ReMo3Se8 (Imm2)

ReMo3Se8 was modelled from WMo3Se8 (Imm2; itself made from MoSe2 by substitution) by replacing W by Re.

Method
We optimised the atoms and lattice with plane-wave PBE+D3(BJ) in VASP, keeping the symmetry.

Computing times, on virtual CPUs of a shared server
Method | k-points | One run
PBE+D3(BJ) (VASP) | 9×9×9 | 4 min on 8 CPUs
r2SCAN+rVV10 (VASP) | 9×9×9 | 9.1 min on 8 CPUs
One run is the wall time to compute the 12-atom cell from scratch, at fixed geometry with those k-points, plus any analysis of its bands, orbitals and charges, which differs between methods.

The density of states is a broadened average over interpolated bands, and can be 20% or more from the value at the Fermi level itself.

Properties
Formation energy (eV/atom): PBE+D3(BJ) gives −0.540
Volume per atom (Å³): PBE+D3(BJ) gives 19.60
Density of states within 0.4 eV of E_F (states/eV per atom): PBE+D3(BJ) gives 0.23

It has no band gap in PBE+D3(BJ), and the states at the Fermi level are mainly Re d and Mo d.

Structure
The crystal is orthorhombic (Imm2). Its primitive cell in POSCAR format:
ReMo3Se8
1.0
0 -3.2538 0
-5.6748 0 0
-2.8374 1.6269 -12.7384
Se Mo Re
8 3 1
Direct
0.0694 0.2624 0.1388
0.316 0.3498 0.632
0.9306 0.4012 0.8612
0.1839 0.4834 0.3679
0.563 0.772 0.126
0.8161 0.8513 0.6321
0.437 0.898 0.874
0.684 0.9818 0.368
0.5 0.1903 0
0.7501 0.5837 0.5003
0.2499 0.084 0.4997
0 0.6421 0